Relaxed structures: Ba2AgO6I

In Ba2AgO6I, one I atom in 4 was replaced by Se, Br or Te. All runs used one cell of 40 atoms, in which the atoms and the lattice relaxed.

Ba2AgO6I (R-3), relaxed in r2SCAN (our DFT code):
{"group": "R-3", "cell": {"a": 6.035, "c": 14.485}, "sites": [["Ag", "3a", 0, 0, 0], ["Ba", "6c", 0, 0, 0.2499], ["I", "3b", 0, 0, 0.5], ["O", "18f", 0.0407, 0.5621, 0.2421]]}

Ba2AgO6I (R-3), relaxed in PBEsol (our DFT code):
{"group": "R-3", "cell": {"a": 6.005, "c": 14.322}, "sites": [["Ag", "3a", 0, 0, 0], ["Ba", "6c", 0, 0, 0.2499], ["I", "3b", 0, 0, 0.5], ["O", "18f", 0.0374, 0.566, 0.2437]]}

Ba2AgO6I (R-3), relaxed in r2SCAN+D3(BJ) (our DFT code):
{"group": "R-3", "cell": {"a": 6.007, "c": 14.43}, "sites": [["Ag", "3a", 0, 0, 0], ["Ba", "6c", 0, 0, 0.2498], ["I", "3b", 0, 0, 0.5], ["O", "18f", 0.0394, 0.5598, 0.2423]]}

Ba2AgO6I (R-3), relaxed in BLYP (SIESTA):
{"group": "R-3", "cell": {"a": 6.28, "c": 14.878}, "sites": [["Ag", "3a", 0, 0, 0], ["Ba", "6c", 0, 0, 0.2509], ["I", "3b", 0, 0, 0.5], ["O", "18f", 0.0343, 0.5757, 0.2455]]}

Se substituting for I in Ba2AgO6I (R-3), 1 in 4, spin-polarized, relaxed in r2SCAN (our DFT code):
{"group": "R-3", "cell": {"a": 11.883, "c": 14.463}, "sites": [["Ag", "3a", 0, 0, 0], ["Ag", "9e", 0, 0.5, 0], ["Ba", "6c", 0, 0, 0.2554], ["Ba", "18f", 0.01, 0.5055, 0.2481], ["I", "9d", 0, 0.5, 0.5], ["O", "18f", 0.0132, 0.2439, 0.7613], ["O", "18f", 0.0206, 0.7478, 0.7539], ["O", "18f", 0.0683, 0.1459, 0.4265], ["O", "18f", 0.0736, 0.8889, 0.9082], ["Se", "3b", 0, 0, 0.5]]}

Se substituting for I in Ba2AgO6I (R-3), 1 in 4, spin-polarized, relaxed in PBEsol (our DFT code):
{"group": "R-3", "cell": {"a": 11.827, "c": 14.323}, "sites": [["Ag", "3a", 0, 0, 0], ["Ag", "9e", 0, 0.5, 0], ["Ba", "6c", 0, 0, 0.255], ["Ba", "18f", 0.0112, 0.5059, 0.2481], ["I", "9d", 0, 0.5, 0.5], ["O", "18f", 0.0105, 0.2385, 0.7609], ["O", "18f", 0.0199, 0.7436, 0.7514], ["O", "18f", 0.067, 0.1474, 0.4254], ["O", "18f", 0.0674, 0.884, 0.9094], ["Se", "3b", 0, 0, 0.5]]}

Se substituting for I in Ba2AgO6I (R-3), 1 in 4, spin-polarized, relaxed in r2SCAN+D3(BJ) (our DFT code):
{"group": "R-3", "cell": {"a": 11.831, "c": 14.412}, "sites": [["Ag", "3a", 0, 0, 0], ["Ag", "9e", 0, 0.5, 0], ["Ba", "6c", 0, 0, 0.2555], ["Ba", "18f", 0.0095, 0.5053, 0.248], ["I", "9d", 0, 0.5, 0.5], ["O", "18f", 0.013, 0.2451, 0.7608], ["O", "18f", 0.0195, 0.7487, 0.7542], ["O", "18f", 0.0689, 0.1463, 0.4264], ["O", "18f", 0.0754, 0.8913, 0.9085], ["Se", "3b", 0, 0, 0.5]]}

Br substituting for I in Ba2AgO6I (R-3), 1 in 4, relaxed in r2SCAN (our DFT code) (doubtful):
{"group": "R-3", "cell": {"a": 11.963, "c": 14.47}, "sites": [["Ag", "3a", 0, 0, 0], ["Ag", "9e", 0, 0.5, 0], ["Ba", "6c", 0, 0, 0.2518], ["Ba", "18f", 0.0077, 0.5037, 0.2492], ["Br", "3b", 0, 0, 0.5], ["I", "9d", 0, 0.5, 0.5], ["O", "18f", 0.0138, 0.2393, 0.7623], ["O", "18f", 0.0229, 0.7447, 0.753], ["O", "18f", 0.0665, 0.1448, 0.4267], ["O", "18f", 0.0693, 0.8824, 0.9081]]}

Br substituting for I in Ba2AgO6I (R-3), 1 in 4, relaxed in PBEsol (our DFT code):
{"group": "R-3", "cell": {"a": 11.882, "c": 14.326}, "sites": [["Ag", "3a", 0, 0, 0], ["Ag", "9e", 0, 0.5, 0], ["Ba", "6c", 0, 0, 0.2521], ["Ba", "18f", 0.0093, 0.5046, 0.2491], ["Br", "3b", 0, 0, 0.5], ["I", "9d", 0, 0.5, 0.5], ["O", "18f", 0.0113, 0.2357, 0.7613], ["O", "18f", 0.0213, 0.7414, 0.751], ["O", "18f", 0.0652, 0.8805, 0.9093], ["O", "18f", 0.0677, 0.1481, 0.4248]]}

Br substituting for I in Ba2AgO6I (R-3), 1 in 4, relaxed in r2SCAN+D3(BJ) (our DFT code):
{"group": "R-3", "cell": {"a": 11.91, "c": 14.414}, "sites": [["Ag", "3a", 0, 0, 0], ["Ag", "9e", 0, 0.5, 0], ["Ba", "6c", 0, 0, 0.2519], ["Ba", "18f", 0.0075, 0.5038, 0.2491], ["Br", "3b", 0, 0, 0.5], ["I", "9d", 0, 0.5, 0.5], ["O", "18f", 0.0135, 0.2398, 0.762], ["O", "18f", 0.0222, 0.745, 0.7531], ["O", "18f", 0.0673, 0.1455, 0.4264], ["O", "18f", 0.0701, 0.8837, 0.9084]]}

Br substituting for I in Ba2AgO6I (R-3), 1 in 4, relaxed in BLYP (SIESTA):
{"group": "R-3", "cell": {"a": 12.422, "c": 14.91}, "sites": [["Ag", "3a", 0, 0, 0], ["Ag", "9e", 0, 0.5, 0], ["Ba", "6c", 0, 0, 0.2511], ["Ba", "18f", 0.0119, 0.5042, 0.2498], ["Br", "3b", 0, 0, 0.5], ["I", "9d", 0, 0.5, 0.5], ["O", "18f", 0.0074, 0.2282, 0.7619], ["O", "18f", 0.024, 0.7366, 0.7452], ["O", "18f", 0.0547, 0.8722, 0.9088], ["O", "18f", 0.0654, 0.1508, 0.4232]]}

Te substituting for I in Ba2AgO6I (R-3), 1 in 4, spin-polarized, relaxed in r2SCAN (our DFT code):
{"group": "R-3", "cell": {"a": 11.975, "c": 14.512}, "sites": [["Ag", "3a", 0, 0, 0], ["Ag", "9e", 0, 0.5, 0], ["Ba", "6c", 0, 0, 0.2519], ["Ba", "18f", 0.0042, 0.5026, 0.2493], ["I", "9d", 0, 0.5, 0.5], ["O", "18f", 0.0173, 0.2427, 0.7593], ["O", "18f", 0.02, 0.7439, 0.7566], ["O", "18f", 0.0637, 0.1524, 0.4229], ["O", "18f", 0.0742, 0.8891, 0.9084], ["Te", "3b", 0, 0, 0.5]]}

Te substituting for I in Ba2AgO6I (R-3), 1 in 4, spin-polarized, relaxed in PBEsol (our DFT code):
{"group": "R-3", "cell": {"a": 11.92, "c": 14.356}, "sites": [["Ag", "3a", 0, 0, 0], ["Ag", "9e", 0, 0.5, 0], ["Ba", "6c", 0, 0, 0.2521], ["Ba", "18f", 0.0037, 0.5025, 0.2492], ["I", "9d", 0, 0.5, 0.5], ["O", "18f", 0.0163, 0.2387, 0.7571], ["O", "18f", 0.0177, 0.7391, 0.7558], ["O", "18f", 0.0589, 0.1535, 0.4217], ["O", "18f", 0.0704, 0.8872, 0.9099], ["Te", "3b", 0, 0, 0.5]]}

Te substituting for I in Ba2AgO6I (R-3), 1 in 4, spin-polarized, relaxed in r2SCAN+D3(BJ) (our DFT code):
{"group": "R-3", "cell": {"a": 11.921, "c": 14.461}, "sites": [["Ag", "3a", 0, 0, 0], ["Ag", "9e", 0, 0.5, 0], ["Ba", "6c", 0, 0, 0.2519], ["Ba", "18f", 0.0041, 0.5026, 0.2492], ["I", "9d", 0, 0.5, 0.5], ["O", "18f", 0.0167, 0.2434, 0.7591], ["O", "18f", 0.0194, 0.7446, 0.7565], ["O", "18f", 0.0649, 0.1528, 0.4228], ["O", "18f", 0.0748, 0.8903, 0.9086], ["Te", "3b", 0, 0, 0.5]]}
